Relaxed structures: Zr2TiAu

Films of Zr2TiAu with (110) faces were cut to different thicknesses. Each has the bulk's composition, and bare surfaces. The in-plane lattice was held at the bulk's, and all atoms relaxed.

Zr2TiAu (P4/mmm), relaxed in PBEsol:
{"group": "P4/mmm", "cell": {"a": 3.127, "c": 7.925}, "sites": [["Au", "1d", 0.5, 0.5, 0.5], ["Ti", "1c", 0.5, 0.5, 0], ["Zr", "2g", 0, 0, 0.2506]]}

The (110) surface of Zr2TiAu (P4/mmm), 4.4 Å film, relaxed in r2SCAN:
8
Lattice="8.0843 0 0 0 4.4525 0 0 0 15.2109" pbc="T T F"
Zr 2.058 2.226 6.487
Zr 6.026 2.226 6.487
Au 4.042 0 6.703
Ti 0 0 6.816
Ti 0 2.226 8.395
Au 4.042 2.226 8.508
Zr 2.058 0 8.723
Zr 6.026 0 8.723

The (110) surface of Zr2TiAu (P4/mmm), 4.4 Å film, relaxed in PBEsol:
8
Lattice="7.9249 0 0 0 4.4218 0 0 0 15.2109" pbc="T T F"
Zr 2.014 2.211 6.476
Zr 5.911 2.211 6.476
Au 3.962 0 6.706
Ti 0 0 6.827
Ti 0 2.211 8.384
Au 3.962 2.211 8.505
Zr 2.014 0 8.735
Zr 5.911 0 8.735

The (110) surface of Zr2TiAu (P4/mmm), 6.6 Å film, relaxed in r2SCAN:
12
Lattice="8.0843 0 0 0 4.4525 0 0 0 17.4218" pbc="T T F"
Zr 2.034 2.226 6.46
Zr 6.05 2.226 6.46
Au 4.042 0 6.563
Ti 0 0 6.859
Zr 2.12 0 8.711
Zr 5.964 0 8.711
Ti 0 2.226 8.711
Au 4.042 2.226 8.711
Ti 0 0 10.563
Au 4.042 0 10.858
Zr 2.034 2.226 10.962
Zr 6.05 2.226 10.962

The (110) surface of Zr2TiAu (P4/mmm), 6.6 Å film, relaxed in PBEsol:
12
Lattice="7.9249 0 0 0 4.4218 0 0 0 17.4218" pbc="T T F"
Zr 1.988 2.211 6.471
Zr 5.937 2.211 6.471
Au 3.962 0 6.577
Ti 0 0 6.861
Zr 2.074 0 8.711
Zr 5.851 0 8.711
Ti 0 2.211 8.711
Au 3.962 2.211 8.711
Ti 0 0 10.561
Au 3.962 0 10.845
Zr 1.988 2.211 10.95
Zr 5.937 2.211 10.95

The (110) surface of Zr2TiAu (P4/mmm), 8.8 Å film, relaxed in r2SCAN:
16
Lattice="8.0843 0 0 0 4.4525 0 0 0 19.6326" pbc="T T F"
Zr 2.046 2.226 6.467
Zr 6.038 2.226 6.467
Au 4.042 0 6.561
Ti 0 0 6.829
Au 4.042 2.226 8.63
Zr 2.057 0 8.712
Zr 6.028 0 8.712
Ti 0 2.226 8.691
Ti 0 0 10.941
Zr 2.057 2.226 10.92
Zr 6.028 2.226 10.92
Au 4.042 0 11.003
Ti 0 2.226 12.803
Au 4.042 2.226 13.072
Zr 2.046 0 13.166
Zr 6.038 0 13.166

The (110) surface of Zr2TiAu (P4/mmm), 8.8 Å film, relaxed in PBEsol:
16
Lattice="7.9249 0 0 0 4.4218 0 0 0 19.6326" pbc="T T F"
Zr 2.007 2.211 6.482
Zr 5.918 2.211 6.482
Au 3.962 0 6.602
Ti 0 0 6.832
Zr 1.999 0 8.72
Zr 5.926 0 8.72
Ti 0 2.211 8.673
Au 3.962 2.211 8.664
Zr 1.999 2.211 10.912
Zr 5.926 2.211 10.912
Ti 0 0 10.96
Au 3.962 0 10.968
Ti 0 2.211 12.801
Au 3.962 2.211 13.031
Zr 2.007 0 13.151
Zr 5.918 0 13.151
